Relaxed structures: BeO2

Biaxial strain was applied to BeO2 in the (001) plane. Positive strain is tensile. The atoms and the rest of the lattice relaxed, so that the only stress is the imposed one.

BeO2 (Pa-3), relaxed in AM05 (VASP):
{"group": "Pa-3", "cell": {"a": 4.277}, "sites": [["Be", "4a", 0, 0, 0], ["O", "8c", 0.0983, 0.5983, 0.9017]]}

BeO2 (Pa-3), relaxed in r2SCAN+D3(BJ)-ATM (our DFT code):
{"group": "Pa-3", "cell": {"a": 4.267}, "sites": [["Be", "4a", 0, 0, 0], ["O", "8c", 0.0984, 0.5984, 0.9016]]}

BeO2 (Pa-3), relaxed in rMS-RPBEl (VASP):
{"group": "Pa-3", "cell": {"a": 4.33}, "sites": [["Be", "4a", 0, 0, 0], ["O", "8c", 0.0994, 0.5994, 0.9006]]}

BeO2 (Pa-3), -1% biaxial strain in the (001) plane, relaxed in r2SCAN (our DFT code):
{"group": "Pbca", "cell": {"a": 4.233, "b": 4.233, "c": 4.314}, "sites": [["Be", "4a", 0, 0, 0], ["O", "8c", 0.0991, 0.5995, 0.9031]]}

BeO2 (Pa-3), -1% biaxial strain in the (001) plane, relaxed in PBEsol (our DFT code):
{"group": "Pbca", "cell": {"a": 4.227, "b": 4.227, "c": 4.304}, "sites": [["Be", "4a", 0, 0, 0], ["O", "8c", 0.099, 0.5993, 0.9029]]}

BeO2 (Pa-3), -1% biaxial strain in the (001) plane, relaxed in r2SCAN+D3(BJ)-ATM (our DFT code):
{"group": "Pbca", "cell": {"a": 4.224, "b": 4.224, "c": 4.304}, "sites": [["Be", "4a", 0, 0, 0], ["O", "8c", 0.0992, 0.5996, 0.9029]]}

BeO2 (Pa-3), -1% biaxial strain in the (001) plane, relaxed in rMS-RPBEl (VASP):
{"group": "Pbca", "cell": {"a": 4.286, "b": 4.286, "c": 4.368}, "sites": [["Be", "4a", 0, 0, 0], ["O", "8c", 0.1002, 0.6006, 0.9019]]}

BeO2 (Pa-3), +1% biaxial strain in the (001) plane, relaxed in r2SCAN (our DFT code):
{"group": "Pbca", "cell": {"a": 4.24, "b": 4.319, "c": 4.319}, "sites": [["Be", "4a", 0, 0, 0], ["O", "8c", 0.0997, 0.5975, 0.9028]]}

BeO2 (Pa-3), +1% biaxial strain in the (001) plane, relaxed in PBEsol (our DFT code):
{"group": "Pbca", "cell": {"a": 4.237, "b": 4.312, "c": 4.312}, "sites": [["Be", "4a", 0, 0, 0], ["O", "8c", 0.0994, 0.5975, 0.9028]]}

BeO2 (Pa-3), +1% biaxial strain in the (001) plane, relaxed in r2SCAN+D3(BJ)-ATM (our DFT code):
{"group": "Pbca", "cell": {"a": 4.232, "b": 4.31, "c": 4.31}, "sites": [["Be", "4a", 0, 0, 0], ["O", "8c", 0.0998, 0.5976, 0.9027]]}

BeO2 (Pa-3), +1% biaxial strain in the (001) plane, relaxed in rMS-RPBEl (VASP):
{"group": "Pbca", "cell": {"a": 4.294, "b": 4.373, "c": 4.373}, "sites": [["Be", "4a", 0, 0, 0], ["O", "8c", 0.1007, 0.5986, 0.9017]]}

BeO2 (Pa-3), +2% biaxial strain in the (001) plane, relaxed in r2SCAN (our DFT code):
{"group": "Pbca", "cell": {"a": 4.207, "b": 4.361, "c": 4.361}, "sites": [["Be", "4a", 0, 0, 0], ["O", "8c", 0.1011, 0.5967, 0.904]]}

BeO2 (Pa-3), +2% biaxial strain in the (001) plane, relaxed in PBEsol (our DFT code):
{"group": "Pbca", "cell": {"a": 4.206, "b": 4.355, "c": 4.355}, "sites": [["Be", "4a", 0, 0, 0], ["O", "8c", 0.1006, 0.5967, 0.9038]]}

BeO2 (Pa-3), +2% biaxial strain in the (001) plane, relaxed in AM05 (VASP):
{"group": "Pbca", "cell": {"a": 4.217, "b": 4.363, "c": 4.363}, "sites": [["Be", "4a", 0, 0, 0], ["O", "8c", 0.1005, 0.5968, 0.9037]]}

BeO2 (Pa-3), +2% biaxial strain in the (001) plane, relaxed in r2SCAN+D3(BJ)-ATM (our DFT code):
{"group": "Pbca", "cell": {"a": 4.199, "b": 4.352, "c": 4.352}, "sites": [["Be", "4a", 0, 0, 0], ["O", "8c", 0.1011, 0.5968, 0.9038]]}

BeO2 (Pa-3), +2% biaxial strain in the (001) plane, relaxed in rMS-RPBEl (VASP):
{"group": "Pbca", "cell": {"a": 4.26, "b": 4.416, "c": 4.416}, "sites": [["Be", "4a", 0, 0, 0], ["O", "8c", 0.102, 0.5978, 0.9028]]}

BeO2 (Pa-3), +2% biaxial strain in the (001) plane, other dimensions held, relaxed in r2SCAN (our DFT code):
{"group": "Pbca", "cell": {"a": 4.276, "b": 4.361, "c": 4.361}, "sites": [["Be", "4a", 0, 0, 0], ["O", "8c", 0.0995, 0.5969, 0.9034]]}

BeO2 (Pa-3), +2% biaxial strain in the (001) plane, other dimensions held, relaxed in PBEsol (our DFT code):
{"group": "Pbca", "cell": {"a": 4.269, "b": 4.355, "c": 4.355}, "sites": [["Be", "4a", 0, 0, 0], ["O", "8c", 0.0993, 0.5969, 0.9034]]}

BeO2 (Pa-3), +2% biaxial strain in the (001) plane, other dimensions held, relaxed in r2SCAN+D3(BJ)-ATM (our DFT code):
{"group": "Pbca", "cell": {"a": 4.267, "b": 4.352, "c": 4.352}, "sites": [["Be", "4a", 0, 0, 0], ["O", "8c", 0.0996, 0.597, 0.9033]]}

BeO2 (Pa-3), +2% biaxial strain in the (001) plane, other dimensions held, relaxed in rMS-RPBEl (VASP):
{"group": "Pbca", "cell": {"a": 4.33, "b": 4.416, "c": 4.416}, "sites": [["Be", "4a", 0, 0, 0], ["O", "8c", 0.1005, 0.598, 0.9023]]}
